Relaxed structures: TiMoN2

In TiMoN2, every Mo atom was replaced by Ta or W. Each began in the structure of TiMoN2, and the atoms and the lattice relaxed within its symmetry.

TiMoN2 (Pmmn), relaxed in PBEsol:
{"group": "Pmmn", "origin": 2, "cell": {"a": 2.865, "b": 5.34, "c": 4.952}, "sites": [["Mo", "2b", 0.25, 0.75, 0.4128], ["N", "4e", 0.25, 0.0001, 0.7493], ["Ti", "2a", 0.25, 0.25, 0.0809]]}

TiTaN2 (Pmmn), relaxed in PBEsol:
{"group": "Pmmn", "origin": 2, "cell": {"a": 2.934, "b": 5.316, "c": 5.071}, "sites": [["N", "4e", 0.25, 0.5004, 0.7522], ["Ta", "2b", 0.25, 0.75, 0.417], ["Ti", "2a", 0.25, 0.25, 0.0851]]}

TiWN2 (Pmmn), relaxed in r2SCAN:
{"group": "Pmmn", "origin": 2, "cell": {"a": 2.868, "b": 5.456, "c": 4.971}, "sites": [["N", "4e", 0.25, 0.0018, 0.7452], ["Ti", "2a", 0.25, 0.25, 0.0803], ["W", "2b", 0.25, 0.75, 0.4129]]}

TiWN2 (Pmmn), relaxed in PBEsol:
{"group": "Pmmn", "origin": 2, "cell": {"a": 2.861, "b": 5.398, "c": 4.954}, "sites": [["N", "4e", 0.25, 0.0014, 0.7459], ["Ti", "2a", 0.25, 0.25, 0.0811], ["W", "2b", 0.25, 0.75, 0.4133]]}

TiTaN2 (Pmmn), held on the lattice of TiMoN2, relaxed in r2SCAN:
{"group": "Pmmn", "origin": 2, "cell": {"a": 2.876, "b": 5.399, "c": 4.975}, "sites": [["N", "4e", 0.25, 0.5006, 0.7525], ["Ta", "2b", 0.25, 0.75, 0.4173], ["Ti", "2a", 0.25, 0.25, 0.0857]]}

TiTaN2 (Pmmn), held on the lattice of TiMoN2, relaxed in PBEsol:
{"group": "Pmmn", "origin": 2, "cell": {"a": 2.865, "b": 5.34, "c": 4.952}, "sites": [["N", "4e", 0.25, 0.501, 0.7537], ["Ta", "2b", 0.25, 0.75, 0.4167], ["Ti", "2a", 0.25, 0.25, 0.0849]]}
